Crystal record: Ta2BeCo3 (R-3m)

Ta2BeCo3 was built from TaV2 (Fd-3m) by replacing 75% of the V by Nb in an ordered pattern, then replacing V by Be, then replacing Nb by Co.

How was it computed?
r2SCAN: meta-GGA DFT (our DFT code), gave the structure
HSE06: hybrid DFT (our DFT code), relaxed for itself
PBEsol: plane-wave DFT (our DFT code), relaxed for itself
PBEsol+SOC: plane-wave DFT (VASP), at the r2SCAN geometry

Computing times, on virtual CPUs of a shared AMD EPYC server
Method | k-points | One run
r2SCAN (our DFT code) | 9×9×9 | 40 s on 1 CPU
r2SCAN (VASP) | 9×9×9 | not given
PBEsol (our DFT code) | 9×9×9 | 31 s on 1 CPU
PBEsol+SOC (VASP) | 9×9×9 | not given
r2SCAN+rVV10 (VASP) | 9×9×9 | not given
OFR2 (VASP) | 9×9×9 | not given
MN12-SX (VASP) | 8×8×8 | not given
HSE06 (our DFT code) | 7×7×7 | 83 s on 2 CPUs
PBEsol+DMFT (w2dynamics) | 10×10×10 | not given
One run is the wall time to compute the 6-atom cell from scratch, at fixed geometry with those k-points, plus any analysis of its bands, orbitals and charges, which differs between methods. MN12-SX (VASP) takes its exact exchange from every second k-point along each axis. DMFT's k-points and times are for primitive cells, which can have fewer atoms, and one run covers its bands and all the iterations of its loop.

The properties listed below are for a state with no moment on Co. HSE06 tends to make a metal's bands too wide and its moments too large, so a GGA is often nearer to measurement. The density of states is a broadened average over interpolated bands, and can be 20% or more from the value at the Fermi level itself.

Where are the atoms?
Trigonal, R-3m (No. 166, hexagonal axes), with a = 4.762 Å, c = 10.995 Å
Be 3a (0, 0, 0)
Co 9d (0, 1/2, 1/2)
Ta 6c (0, 0, 0.3730)

What does the calculation predict?
Property | Method and value
Formation energy (eV/atom) | r2SCAN gives −0.172, HSE06 gives 0.089, PBEsol gives −0.318
Volume per atom (Å³) | r2SCAN gives 12.00, HSE06 gives 11.91, PBEsol gives 11.86
Bulk modulus (GPa) | HSE06 gives 247, PBEsol gives 250
Density of states at E_F (states/eV per atom) | r2SCAN gives 0.85, HSE06 gives 0.54, PBEsol gives 0.94, PBEsol+SOC gives 0.96
Shear modulus (GPa) | HSE06 gives 107, PBEsol gives 114
Debye temperature from elasticity (K) | HSE06 gives 424, PBEsol gives 436
Highest phonon at Γ (cm⁻¹) | r2SCAN gives 563, PBEsol gives 568

It has no band gap in r2SCAN, and the states at the Fermi level are mainly Co d and Ta d. It has none in MN12-SX or HSE06 either. Dynamical mean-field theory (PBEsol+DMFT in w2dynamics; U = 7.3 eV and J = 0.88 eV on Co d) describes the paramagnet at 600 K. Such results depend on U and J. The paramagnet is a Fermi liquid. It has a mass enhancement of 1.2 and no large unscreened d moment.

What is known of its stability?
At 0 K, r2SCAN finds no imaginary vibration at the zone centre.